Relaxed structures: YSc3AlN5

One point defect at a time was put into YSc3AlN5: N vacancy (site 3 of 5); N vacancy (site 5 of 5); N interstitial. The perfect cell has 30 atoms. Its lattice was held, and the atoms relaxed.

YSc3AlN5 (R3m), relaxed in r2SCAN:
{"group": "R3m", "cell": {"a": 3.185, "c": 38.886}, "sites": [["Al", "3a", 0, 0, 0.2009], ["N", "3a", 0, 0, 0.1054], ["N", "3a", 0, 0, 0.2964], ["N", "3a", 0, 0, 0.5054], ["N", "3a", 0, 0, 0.6965], ["N", "3a", 0, 0, 0.8964], ["Sc", "3a", 0, 0, 0.5963], ["Sc", "3a", 0, 0, 0.8055], ["Sc", "3a", 0, 0, 0.9964], ["Y", "3a", 0, 0, 0.4009]]}

A neutral N vacancy (site 3 of 5) in YSc3AlN5 (R3m), 30-atom cell, relaxed in r2SCAN:
29
Lattice="4.778 -2.7586 0 4.778 2.7586 0 -1.5927 0.9195 12.962" pbc="T T T"
N 1.594 0.921 1.144
N 4.777 0.92 1.142
N 7.963 0.918 1.144
Y 1.593 -0.918 2.598
Y 4.777 -0.92 2.598
Y 3.185 1.839 2.628
N 0.002 0 4.13
N 3.187 -0.002 4.13
N 6.37 0.001 4.129
Sc 3.184 -1.767 5.346
Sc 1.529 0.885 5.346
Sc 4.838 0.885 5.346
N 4.781 -0.919 6.703
N 6.372 1.836 6.703
Al 3.185 -0.136 7.862
Al 0.118 0.068 7.862
Al 6.252 0.069 7.861
N 1.611 0.929 8.892
N 4.76 0.93 8.891
N 7.964 0.899 8.892
Sc 3.187 1.838 10.224
Sc 1.593 -0.919 10.295
Sc 4.778 -0.92 10.295
N 0.003 0.002 11.5
N 3.185 -0.004 11.5
N 6.367 0.002 11.5
Sc 1.596 0.922 12.843
Sc 4.776 0.921 12.843
Sc 7.963 0.915 12.843

A neutral N vacancy (site 3 of 5) in YSc3AlN5 (R3m), 30-atom cell, relaxed in PBE:
29
Lattice="4.7986 -2.7705 0 4.7986 2.7705 0 -1.5995 0.9235 12.9984" pbc="T T T"
N 1.602 0.925 1.148
N 4.796 0.925 1.145
N 7.997 0.921 1.148
Y 1.6 -0.922 2.604
Y 4.798 -0.924 2.604
Y 3.199 1.847 2.635
N 0.003 0.001 4.14
N 3.2 -0.003 4.14
N 6.396 0.001 4.14
Sc 3.197 -1.767 5.355
Sc 1.53 0.885 5.355
Sc 4.865 0.885 5.355
N 4.803 -0.922 6.714
N 6.399 1.843 6.714
Al 3.199 -0.135 7.886
Al 0.117 0.068 7.886
Al 6.28 0.068 7.886
N 1.622 0.936 8.916
N 4.776 0.937 8.915
N 7.998 0.898 8.916
Sc 1.6 -0.923 10.33
Sc 4.799 -0.924 10.33
Sc 3.201 1.846 10.26
N 0.004 0.002 11.532
N 3.199 -0.004 11.532
N 6.394 0.002 11.534
Sc 1.603 0.926 12.883
Sc 4.796 0.925 12.883
Sc 7.997 0.919 12.883

A neutral N vacancy (site 5 of 5) in YSc3AlN5 (R3m), 30-atom cell, relaxed in r2SCAN:
29
Lattice="4.778 -2.7586 0 4.778 2.7586 0 -1.5927 0.9195 12.962" pbc="T T T"
N 3.189 -1.841 1.13
N 1.594 0.925 1.129
N 4.774 0.916 1.129
Y 1.592 -0.919 2.617
Y 4.778 -0.92 2.651
Y 3.185 1.84 2.651
N -0.001 0 4.122
N 3.185 0.001 4.118
N 6.37 0 4.118
Sc 3.187 -1.84 5.376
Sc 1.589 0.915 5.376
Sc 4.78 0.925 5.376
N 1.602 -0.925 6.726
N 4.778 -0.909 6.723
N 3.176 1.834 6.723
Al 0 0 7.821
Al 3.187 0.001 7.756
Al 6.371 -0.001 7.756
N 3.204 -1.85 8.961
N 1.575 0.91 8.96
N 4.778 0.939 8.96
Sc 1.671 -0.965 10.175
Sc 4.779 -0.831 10.176
Sc 3.109 1.794 10.176
N 3.186 -0.001 11.508
N 6.372 0 11.508
Sc 3.119 -1.801 12.875
Sc 4.778 0.844 12.874
Sc 1.658 0.958 12.874

A neutral N vacancy (site 5 of 5) in YSc3AlN5 (R3m), 30-atom cell, relaxed in PBE:
29
Lattice="4.7986 -2.7705 0 4.7986 2.7705 0 -1.5995 0.9235 12.9984" pbc="T T T"
N 3.204 -1.85 1.134
N 1.601 0.93 1.133
N 4.794 0.919 1.133
Y 1.599 -0.923 2.623
Y 4.798 -0.923 2.658
Y 3.199 1.847 2.658
N -0.001 0.001 4.131
N 3.199 0 4.127
N 6.398 0 4.127
Sc 3.201 -1.848 5.386
Sc 1.595 0.919 5.386
Sc 4.801 0.929 5.386
N 1.609 -0.929 6.741
N 4.798 -0.913 6.739
N 3.19 1.842 6.739
Al 0 0 7.843
Al 3.2 0.001 7.776
Al 6.398 -0.001 7.776
N 3.218 -1.858 8.993
N 1.582 0.914 8.992
N 4.798 0.944 8.992
Sc 1.681 -0.971 10.204
Sc 4.799 -0.83 10.205
Sc 3.119 1.8 10.205
N 3.199 -0.001 11.543
N 6.399 0.001 11.543
Sc 3.128 -1.806 12.913
Sc 4.798 0.843 12.913
Sc 1.669 0.964 12.913

A neutral N interstitial in YSc3AlN5 (R3m), 30-atom cell, relaxed in r2SCAN:
31
Lattice="4.778 -2.7586 0 4.778 2.7586 0 -1.5927 0.9195 12.962" pbc="T T T"
N 1.543 0.912 1.134
N 4.727 0.901 1.132
N 7.911 0.912 1.134
Y 4.723 -0.923 2.599
Y 3.134 1.843 2.602
Y 6.323 1.838 2.603
N 3.134 -0.001 4.036
N 6.318 -0.004 4.037
N 4.728 2.753 4.037
Sc 1.538 0.926 5.294
Sc 4.73 0.925 5.294
Sc 7.912 0.916 5.405
N 1.546 -0.892 6.576
N 4.722 -0.892 6.576
N 3.134 1.803 6.581
Al 6.099 -0.215 7.745
Al 3.133 0.206 7.691
Al 4.947 2.543 7.745
N 3.787 -2.036 8.86
N 7.258 0.723 8.86
N 1.618 0.806 8.869
N 4.65 0.806 8.868
Sc 4.787 -0.881 10.312
Sc 3.134 1.777 10.252
Sc 6.26 1.878 10.312
N 3.134 -0.038 11.495
N 6.34 -0.017 11.559
N 4.706 2.741 11.559
Sc 1.538 0.925 12.847
Sc 4.729 0.923 12.848
Sc 7.913 0.908 12.822

A neutral N interstitial in YSc3AlN5 (R3m), 30-atom cell, relaxed in PBE:
31
Lattice="4.7986 -2.7705 0 4.7986 2.7705 0 -1.5995 0.9235 12.9984" pbc="T T T"
N 1.55 0.916 1.136
N 4.748 0.905 1.136
N 7.945 0.917 1.138
Y 4.743 -0.927 2.602
Y 3.148 1.85 2.606
Y 6.35 1.845 2.607
N 3.147 0 4.047
N 6.345 -0.004 4.049
N 4.75 2.765 4.048
Sc 1.545 0.928 5.299
Sc 4.75 0.927 5.299
Sc 7.946 0.917 5.412
N 1.559 -0.897 6.595
N 4.736 -0.899 6.594
N 3.148 1.814 6.595
Al 3.146 0.209 7.707
Al 6.126 -0.221 7.761
Al 4.965 2.549 7.76
N 3.798 -2.039 8.882
N 7.293 0.732 8.881
N 1.623 0.813 8.903
N 4.67 0.812 8.902
Sc 4.811 -0.881 10.349
Sc 3.148 1.773 10.298
Sc 6.284 1.89 10.35
N 3.148 -0.037 11.53
N 6.37 -0.017 11.589
N 4.724 2.753 11.589
Sc 1.544 0.929 12.89
Sc 4.75 0.928 12.89
Sc 7.947 0.913 12.861
